Relaxed structures: Ba2SrIrO6

In Ba2SrIrO6, every O atom was replaced by S or Se. Each began in the structure of Ba2SrIrO6, and the atoms and the lattice relaxed within its symmetry.

Ba2SrIrO6 (Fm-3m), spin-polarized, unstable to distortion according to a learned potential, relaxed in r2SCAN (VASP):
{"group": "Fm-3m", "cell": {"a": 8.592}, "sites": [["Ba", "8c", 0.25, 0.25, 0.25], ["Ir", "4b", 0, 0, 0.5], ["O", "24e", 0, 0, 0.2752], ["Sr", "4a", 0, 0, 0]]}

Ba2SrIrO6 (Fm-3m), spin-polarized, unstable to distortion according to a learned potential, relaxed in GAM (VASP):
{"group": "Fm-3m", "cell": {"a": 8.686}, "sites": [["Ba", "8c", 0.25, 0.25, 0.25], ["Ir", "4b", 0, 0, 0.5], ["O", "24e", 0, 0, 0.2767], ["Sr", "4a", 0, 0, 0]]}

Ba2SrIrS6 (Fm-3m), unstable to distortion according to a learned potential, relaxed in PBEsol (VASP):
{"group": "Fm-3m", "cell": {"a": 10.036}, "sites": [["Ba", "8c", 0.25, 0.25, 0.25], ["Ir", "4b", 0, 0, 0.5], ["S", "24e", 0, 0, 0.2696], ["Sr", "4a", 0, 0, 0]]}

Ba2SrIrS6 (Fm-3m), unstable to distortion according to a learned potential, relaxed in GAM (VASP):
{"group": "Fm-3m", "cell": {"a": 10.261}, "sites": [["Ba", "8c", 0.25, 0.25, 0.25], ["Ir", "4b", 0, 0, 0.5], ["S", "24e", 0, 0, 0.2725], ["Sr", "4a", 0, 0, 0]]}

Ba2SrIrSe6 (Fm-3m), unstable to distortion according to a learned potential, relaxed in PBEsol (VASP):
{"group": "Fm-3m", "cell": {"a": 10.489}, "sites": [["Ba", "8c", 0.25, 0.25, 0.25], ["Ir", "4b", 0, 0, 0.5], ["Se", "24e", 0, 0, 0.2682], ["Sr", "4a", 0, 0, 0]]}

Ba2SrIrSe6 (Fm-3m), unstable to distortion according to a learned potential, relaxed in GAM (VASP):
{"group": "Fm-3m", "cell": {"a": 10.824}, "sites": [["Ba", "8c", 0.25, 0.25, 0.25], ["Ir", "4b", 0, 0, 0.5], ["Se", "24e", 0, 0, 0.2709], ["Sr", "4a", 0, 0, 0]]}
